Relaxed structures: W2CoPt

In W2CoPt, every Pt atom was replaced by Cu or Rh. Each began in the structure of W2CoPt, and the atoms and the lattice relaxed within its symmetry.

W2CoPt (Pmm2), relaxed in BEEF-vdW (VASP):
{"group": "Pmm2", "cell": {"a": 2.729, "b": 4.408, "c": 4.841}, "sites": [["Co", "1c", 0.5, 0, 0.487], ["Pt", "1d", 0.5, 0.5, 0.8218], ["W", "1a", 0, 0, 0.0005], ["W", "1b", 0, 0.5, 0.3366]]}

W2CoPt (Pmm2), relaxed in r2SCAN+rVV10 (our DFT code):
{"group": "Pmm2", "cell": {"a": 2.692, "b": 4.355, "c": 4.79}, "sites": [["Co", "1c", 0.5, 0, 0.4878], ["Pt", "1d", 0.5, 0.5, 0.8214], ["W", "1a", 0, 0, 0.9997], ["W", "1b", 0, 0.5, 0.337]]}

W2CoPt (Pmm2), relaxed in HSE06 (our DFT code):
{"group": "Pmm2", "cell": {"a": 2.679, "b": 4.351, "c": 4.804}, "sites": [["Co", "1c", 0.5, 0, 0.4899], ["Pt", "1d", 0.5, 0.5, 0.8218], ["W", "1a", 0, 0, 0.9974], ["W", "1b", 0, 0.5, 0.3367]]}

W2CoPt (Pmm2), relaxed in AM05 (SIESTA):
{"group": "Pmm2", "cell": {"a": 2.691, "b": 4.349, "c": 4.775}, "sites": [["Co", "1c", 0.5, 0, 0.4879], ["Pt", "1d", 0.5, 0.5, 0.8219], ["W", "1a", 0, 0, 0.9987], ["W", "1b", 0, 0.5, 0.3374]]}

W2CoCu (Pmm2), relaxed in PBEsol (our DFT code):
{"group": "Pmm2", "cell": {"a": 2.641, "b": 4.284, "c": 4.626}, "sites": [["Co", "1c", 0.5, 0, 0.5046], ["Cu", "1d", 0.5, 0.5, 0.821], ["W", "1a", 0, 0, 0.9859], ["W", "1b", 0, 0.5, 0.3344]]}

W2CoCu (Pmm2), relaxed in BEEF-vdW (VASP):
{"group": "Pmm2", "cell": {"a": 2.68, "b": 4.346, "c": 4.695}, "sites": [["Co", "1c", 0.5, 0, 0.505], ["Cu", "1d", 0.5, 0.5, 0.8201], ["W", "1a", 0, 0, 0.9881], ["W", "1b", 0, 0.5, 0.3327]]}

W2CoCu (Pmm2), relaxed in r2SCAN+rVV10 (our DFT code):
{"group": "Pmm2", "cell": {"a": 2.645, "b": 4.283, "c": 4.634}, "sites": [["Co", "1c", 0.5, 0, 0.5063], ["Cu", "1d", 0.5, 0.5, 0.8202], ["W", "1a", 0, 0, 0.9856], ["W", "1b", 0, 0.5, 0.3339]]}

W2CoCu (Pmm2), relaxed in HSE06 (our DFT code):
{"group": "Pmm2", "cell": {"a": 2.641, "b": 4.284, "c": 4.666}, "sites": [["Co", "1c", 0.5, 0, 0.5105], ["Cu", "1d", 0.5, 0.5, 0.8182], ["W", "1a", 0, 0, 0.9851], ["W", "1b", 0, 0.5, 0.332]]}

W2CoCu (Pmm2), relaxed in AM05 (SIESTA):
{"group": "Pmm2", "cell": {"a": 2.647, "b": 4.283, "c": 4.62}, "sites": [["Co", "1c", 0.5, 0, 0.5032], ["Cu", "1d", 0.5, 0.5, 0.8218], ["W", "1a", 0, 0, 0.9858], ["W", "1b", 0, 0.5, 0.3351]]}

W2CoCu (Pmm2), held on the lattice of W2CoPt, relaxed in r2SCAN (our DFT code):
{"group": "Pmm2", "cell": {"a": 2.7, "b": 4.365, "c": 4.805}, "sites": [["Co", "1c", 0.5, 0, 0.509], ["Cu", "1d", 0.5, 0.5, 0.8173], ["W", "1a", 0, 0, 0.9892], ["W", "1b", 0, 0.5, 0.3304]]}

W2CoCu (Pmm2), held on the lattice of W2CoPt, relaxed in PBEsol (our DFT code):
{"group": "Pmm2", "cell": {"a": 2.693, "b": 4.35, "c": 4.778}, "sites": [["Co", "1c", 0.5, 0, 0.5063], ["Cu", "1d", 0.5, 0.5, 0.8188], ["W", "1a", 0, 0, 0.9889], ["W", "1b", 0, 0.5, 0.3319]]}

W2CoCu (Pmm2), held on the lattice of W2CoPt, relaxed in BEEF-vdW (VASP):
{"group": "Pmm2", "cell": {"a": 2.729, "b": 4.408, "c": 4.841}, "sites": [["Co", "1c", 0.5, 0, 0.5066], ["Cu", "1d", 0.5, 0.5, 0.8176], ["W", "1a", 0, 0, 0.9919], ["W", "1b", 0, 0.5, 0.3298]]}

W2CoCu (Pmm2), held on the lattice of W2CoPt, relaxed in r2SCAN+rVV10 (our DFT code):
{"group": "Pmm2", "cell": {"a": 2.692, "b": 4.355, "c": 4.79}, "sites": [["Co", "1c", 0.5, 0, 0.5087], ["Cu", "1d", 0.5, 0.5, 0.8176], ["W", "1a", 0, 0, 0.9888], ["W", "1b", 0, 0.5, 0.3309]]}

W2CoCu (Pmm2), held on the lattice of W2CoPt, relaxed in HSE06 (our DFT code):
{"group": "Pmm2", "cell": {"a": 2.679, "b": 4.352, "c": 4.803}, "sites": [["Co", "1c", 0.5, 0, 0.5132], ["Cu", "1d", 0.5, 0.5, 0.8159], ["W", "1a", 0, 0, 0.9877], ["W", "1b", 0, 0.5, 0.3291]]}

W2CoCu (Pmm2), held on the lattice of W2CoPt, relaxed in AM05 (SIESTA):
{"group": "Pmm2", "cell": {"a": 2.691, "b": 4.349, "c": 4.775}, "sites": [["Co", "1c", 0.5, 0, 0.5054], ["Cu", "1d", 0.5, 0.5, 0.8189], ["W", "1a", 0, 0, 0.9893], ["W", "1b", 0, 0.5, 0.3323]]}
